Relaxed structures: AlB2

The outermost plane of Al on both faces of a (10-11) film of AlB2 was replaced by Ti, Mn or In. The film has 15 atoms in its cell. They relaxed, at the in-plane lattice that an earlier step gave it.

A (10-11) film of AlB2, about 10 Å thick, relaxed in PBEsol (our DFT code):
15
Lattice="4.4345 0.0001 0 -1.0146 2.8228 0 0 0 21.8113" pbc="T T F"
Al 2.407 0.865 6.727
B 0.317 1.708 6.695
B 0.26 0.093 7.235
B 2.616 2.534 8.572
Al 0.394 1.735 8.901
B 2.613 0.939 9.231
B 1.581 0.568 10.566
Al 2.781 2.593 10.906
B 0.562 1.796 11.245
B -0.471 1.424 12.581
Al 1.748 0.628 12.91
B 2.947 2.653 13.239
B 1.882 2.27 14.576
B 1.825 0.656 15.117
Al -0.265 1.499 15.085

A (10-11) film of AlB2, about 10 Å thick, relaxed in r2SCAN (GPAW):
15
Lattice="4.4345 0.0001 0 -1.0146 2.8228 0 0 0 21.8113" pbc="T T F"
Al 2.386 0.858 6.71
B 0.304 1.703 6.683
B 0.249 0.089 7.226
B 2.609 2.532 8.568
Al 0.385 1.732 8.897
B 2.609 0.938 9.227
B 1.579 0.568 10.565
Al 2.781 2.593 10.906
B 0.563 1.796 11.246
B -0.466 1.426 12.584
Al 1.758 0.632 12.914
B 2.953 2.655 13.243
B 1.893 2.274 14.586
B 1.839 0.661 15.128
Al -0.244 1.506 15.102

A (10-11) film of AlB2, about 10 Å thick, with Ti for the outermost Al, relaxed in PBEsol (our DFT code):
15
Lattice="4.4345 0.0001 0 -1.0146 2.8228 0 0 0 21.4437" pbc="T T F"
B 0.315 1.707 6.471
Ti 2.408 0.865 6.739
B 0.229 0.082 6.969
B 2.615 2.534 8.381
Al 0.399 1.737 8.676
B 2.613 0.939 9.06
B 1.563 0.562 10.384
Al 2.781 2.593 10.722
B 0.579 1.802 11.06
B -0.471 1.424 12.383
Al 1.743 0.626 12.768
B 2.947 2.653 13.063
B 1.913 2.281 14.475
Ti -0.266 1.498 14.704
B 1.827 0.657 14.973

A (10-11) film of AlB2, about 10 Å thick, with Ti for the outermost Al, relaxed in r2SCAN (GPAW):
15
Lattice="4.4345 0.0001 0 -1.0146 2.8228 0 0 0 21.4437" pbc="T T F"
B 0.311 1.706 6.461
Ti 2.399 0.862 6.707
B 0.234 0.084 6.984
B 2.622 2.536 8.387
Al 0.396 1.736 8.675
B 2.61 0.938 9.056
B 1.561 0.561 10.382
Al 2.781 2.593 10.722
B 0.582 1.803 11.062
B -0.468 1.426 12.388
Al 1.747 0.628 12.769
B 2.941 2.651 13.057
B 1.908 2.28 14.46
Ti -0.256 1.502 14.736
B 1.831 0.658 14.982

A (10-11) film of AlB2, about 10 Å thick, with Mn for the outermost Al, spin-polarized, relaxed in PBEsol (our DFT code):
15
Lattice="4.4345 0.0001 0 -1.0146 2.8228 0 0 0 21.4437" pbc="T T F"
B 0.347 1.718 6.502
Mn 2.344 0.842 6.761
B 0.247 0.089 6.97
B 2.612 2.532 8.354
Al 0.385 1.732 8.704
B 2.619 0.941 9.046
B 1.564 0.562 10.369
Al 2.781 2.593 10.722
B 0.578 1.802 11.074
B -0.477 1.422 12.398
Al 1.757 0.632 12.74
B 2.951 2.654 13.09
B 1.896 2.275 14.473
Mn -0.201 1.521 14.683
B 1.796 0.645 14.942

A (10-11) film of AlB2, about 10 Å thick, with In for the outermost Al, relaxed in PBEsol (our DFT code):
15
Lattice="4.4345 0.0001 0 -1.0146 2.8228 0 0 0 21.4437" pbc="T T F"
In 2.26 0.812 5.605
B 0.005 1.595 6.414
B 0.199 0.071 7.023
B 2.601 2.529 8.405
Al 0.424 1.746 8.631
B 2.614 0.939 9.039
B 1.588 0.571 10.399
Al 2.781 2.593 10.722
B 0.555 1.793 11.045
B -0.471 1.424 12.405
Al 1.719 0.618 12.812
B 2.961 2.658 13.039
B 1.944 2.292 14.421
B 2.138 0.768 15.03
In -0.118 1.551 15.839

A (10-11) film of AlB2, about 10 Å thick, with In for the outermost Al, relaxed in r2SCAN (GPAW):
15
Lattice="4.4345 0.0001 0 -1.0146 2.8228 0 0 0 21.4437" pbc="T T F"
In 2.189 0.787 5.465
B -0.076 1.566 6.39
B 0.168 0.06 6.987
B 2.589 2.524 8.398
Al 0.411 1.742 8.614
B 2.602 0.935 9.027
B 1.583 0.569 10.396
Al 2.781 2.593 10.722
B 0.559 1.795 11.048
B -0.459 1.429 12.417
Al 1.731 0.622 12.83
B 2.974 2.663 13.046
B 1.975 2.303 14.457
B 2.219 0.797 15.054
In -0.047 1.577 15.979
